Relaxed structures: HfPt2Se4Te2

Biaxial strain was applied to HfPt2Se4Te2 in the (001) plane. Positive strain is tensile. Indices refer to the conventional cell of the ordered crystal (Cm). The atoms and the rest of the lattice relaxed, so that the only stress is the imposed one.

HfPt2Se4Te2 (Cm), -2% biaxial strain in the (001) plane, relaxed in r2SCAN+D3(BJ) (VASP):
{"group": "Cm", "cell": {"a": 18.709, "b": 3.728, "c": 6.187, "beta": 90.97}, "sites": [["Hf", "2a", 0.1512, 0.5, 0.962], ["Pt", "2a", 0.0081, 0, 0.9959], ["Pt", "2a", 0.3352, 0, 0.0151], ["Se", "2a", 0.0519, 0.5, 0.245], ["Se", "2a", 0.1083, 0, 0.6978], ["Se", "2a", 0.2823, 0.5, 0.7826], ["Se", "2a", 0.4469, 0, 0.791], ["Te", "2a", 0.2197, 0, 0.2609], ["Te", "2a", 0.3964, 0.5, 0.2497]]}

HfPt2Se4Te2 (Cm), -2% biaxial strain in the (001) plane, relaxed in rev-vdW-DF2 (VASP):
{"group": "Cm", "cell": {"a": 18.743, "b": 3.743, "c": 6.146, "beta": 90.69}, "sites": [["Hf", "2a", 0.1481, 0.5, 0.9605], ["Pt", "2a", 0.0102, 0, 0.9953], ["Pt", "2a", 0.3354, 0, 0.0158], ["Se", "2a", 0.0515, 0.5, 0.2546], ["Se", "2a", 0.1095, 0, 0.6875], ["Se", "2a", 0.2813, 0.5, 0.7819], ["Se", "2a", 0.4479, 0, 0.7872], ["Te", "2a", 0.2189, 0, 0.2617], ["Te", "2a", 0.3971, 0.5, 0.2554]]}

HfPt2Se4Te2 (Cm), -1% biaxial strain in the (001) plane, relaxed in r2SCAN+D3(BJ) (VASP):
{"group": "Cm", "cell": {"a": 18.9, "b": 3.766, "c": 6.116, "beta": 90.95}, "sites": [["Hf", "2a", 0.1518, 0.5, 0.9622], ["Pt", "2a", 0.0074, 0, 0.9958], ["Pt", "2a", 0.3354, 0, 0.0153], ["Se", "2a", 0.0517, 0.5, 0.2439], ["Se", "2a", 0.1082, 0, 0.6982], ["Se", "2a", 0.2825, 0.5, 0.7832], ["Se", "2a", 0.447, 0, 0.7909], ["Te", "2a", 0.2199, 0, 0.2608], ["Te", "2a", 0.396, 0.5, 0.2499]]}

HfPt2Se4Te2 (Cm), -1% biaxial strain in the (001) plane, relaxed in rev-vdW-DF2 (VASP):
{"group": "Cm", "cell": {"a": 18.934, "b": 3.781, "c": 6.057, "beta": 90.8}, "sites": [["Hf", "2a", 0.1484, 0.5, 0.9611], ["Pt", "2a", 0.0097, 0, 0.9949], ["Pt", "2a", 0.3356, 0, 0.0161], ["Se", "2a", 0.0513, 0.5, 0.2546], ["Se", "2a", 0.1095, 0, 0.6866], ["Se", "2a", 0.2814, 0.5, 0.7823], ["Se", "2a", 0.4479, 0, 0.7865], ["Te", "2a", 0.2192, 0, 0.2618], ["Te", "2a", 0.397, 0.5, 0.2562]]}

HfPt2Se4Te2 (Cm), +1% biaxial strain in the (001) plane, relaxed in r2SCAN+D3(BJ) (VASP):
{"group": "Cm", "cell": {"a": 19.282, "b": 3.843, "c": 5.968, "beta": 90.97}, "sites": [["Hf", "2a", 0.1531, 0.5, 0.9619], ["Pt", "2a", 0.0059, 0, 0.9951], ["Pt", "2a", 0.3357, 0, 0.0159], ["Se", "2a", 0.0513, 0.5, 0.2411], ["Se", "2a", 0.1079, 0, 0.6993], ["Se", "2a", 0.283, 0.5, 0.7842], ["Se", "2a", 0.4469, 0, 0.7898], ["Te", "2a", 0.2206, 0, 0.2619], ["Te", "2a", 0.3955, 0.5, 0.2507]]}

HfPt2Se4Te2 (Cm), +1% biaxial strain in the (001) plane, relaxed in rev-vdW-DF2 (VASP):
{"group": "Cm", "cell": {"a": 19.317, "b": 3.857, "c": 5.866, "beta": 90.94}, "sites": [["Hf", "2a", 0.1492, 0.5, 0.963], ["Pt", "2a", 0.0085, 0, 0.994], ["Pt", "2a", 0.336, 0, 0.0157], ["Se", "2a", 0.0508, 0.5, 0.2553], ["Se", "2a", 0.1095, 0, 0.6857], ["Se", "2a", 0.2815, 0.5, 0.7816], ["Se", "2a", 0.4479, 0, 0.7836], ["Te", "2a", 0.22, 0, 0.2632], ["Te", "2a", 0.3965, 0.5, 0.2579]]}

HfPt2Se4Te2 (Cm), +2% biaxial strain in the (001) plane, relaxed in r2SCAN+D3(BJ) (VASP):
{"group": "Cm", "cell": {"a": 19.473, "b": 3.881, "c": 5.888, "beta": 90.98}, "sites": [["Hf", "2a", 0.1538, 0.5, 0.9617], ["Pt", "2a", 0.0051, 0, 0.9946], ["Pt", "2a", 0.3359, 0, 0.0163], ["Se", "2a", 0.0512, 0.5, 0.2397], ["Se", "2a", 0.1077, 0, 0.7], ["Se", "2a", 0.2832, 0.5, 0.7843], ["Se", "2a", 0.4466, 0, 0.7886], ["Te", "2a", 0.2211, 0, 0.2632], ["Te", "2a", 0.3953, 0.5, 0.2515]]}

HfPt2Se4Te2 (Cm), +2% biaxial strain in the (001) plane, relaxed in rev-vdW-DF2 (VASP):
{"group": "Cm", "cell": {"a": 19.508, "b": 3.895, "c": 5.788, "beta": 90.95}, "sites": [["Hf", "2a", 0.1497, 0.5, 0.9634], ["Pt", "2a", 0.0078, 0, 0.9936], ["Pt", "2a", 0.3362, 0, 0.0157], ["Se", "2a", 0.0507, 0.5, 0.2544], ["Se", "2a", 0.1093, 0, 0.6865], ["Se", "2a", 0.2817, 0.5, 0.7815], ["Se", "2a", 0.4478, 0, 0.7825], ["Te", "2a", 0.2205, 0, 0.264], ["Te", "2a", 0.3962, 0.5, 0.2585]]}

HfPt2Se4Te2 (Cm), +2% biaxial strain in the (001) plane, other dimensions held, relaxed in r2SCAN+D3(BJ) (VASP):
{"group": "Cm", "cell": {"a": 19.473, "b": 3.881, "c": 6.043, "beta": 90.96}, "sites": [["Hf", "2a", 0.1542, 0.5, 0.961], ["Pt", "2a", 0.005, 0, 0.9958], ["Pt", "2a", 0.3357, 0, 0.0162], ["Se", "2a", 0.0516, 0.5, 0.2339], ["Se", "2a", 0.1074, 0, 0.7064], ["Se", "2a", 0.2834, 0.5, 0.7889], ["Se", "2a", 0.4466, 0, 0.7945], ["Te", "2a", 0.2208, 0, 0.2577], ["Te", "2a", 0.3951, 0.5, 0.2456]]}

HfPt2Se4Te2 (Cm), +2% biaxial strain in the (001) plane, other dimensions held, relaxed in rev-vdW-DF2 (VASP):
{"group": "Cm", "cell": {"a": 19.508, "b": 3.895, "c": 5.955, "beta": 90.89}, "sites": [["Hf", "2a", 0.1499, 0.5, 0.9618], ["Pt", "2a", 0.0078, 0, 0.9946], ["Pt", "2a", 0.336, 0, 0.0163], ["Se", "2a", 0.0511, 0.5, 0.248], ["Se", "2a", 0.109, 0, 0.6924], ["Se", "2a", 0.282, 0.5, 0.788], ["Se", "2a", 0.4479, 0, 0.7891], ["Te", "2a", 0.22, 0, 0.258], ["Te", "2a", 0.3963, 0.5, 0.2518]]}
